Relaxed structures: Ti3NbMn4

In Ti3NbMn4, every Ti atom was replaced by Sc, V, Zr or Hf. Each began in the structure of Ti3NbMn4, and the atoms and the lattice relaxed within its symmetry.

Ti3NbMn4 (Pmmm), relaxed in PBEsol (VASP):
{"group": "Pmmm", "cell": {"a": 2.963, "b": 4.191, "c": 8.361}, "sites": [["Mn", "1f", 0.5, 0.5, 0], ["Mn", "1h", 0.5, 0.5, 0.5], ["Mn", "2s", 0.5, 0, 0.2483], ["Nb", "1c", 0, 0, 0.5], ["Ti", "1a", 0, 0, 0], ["Ti", "2r", 0, 0.5, 0.2447]]}

Hf3NbMn4 (Pmmm), held on the lattice of Ti3NbMn4, relaxed in PBEsol (VASP):
{"group": "Pmmm", "cell": {"a": 2.963, "b": 4.191, "c": 8.361}, "sites": [["Hf", "1a", 0, 0, 0], ["Hf", "2r", 0, 0.5, 0.251], ["Mn", "1f", 0.5, 0.5, 0], ["Mn", "1h", 0.5, 0.5, 0.5], ["Mn", "2s", 0.5, 0, 0.2576], ["Nb", "1c", 0, 0, 0.5]]}
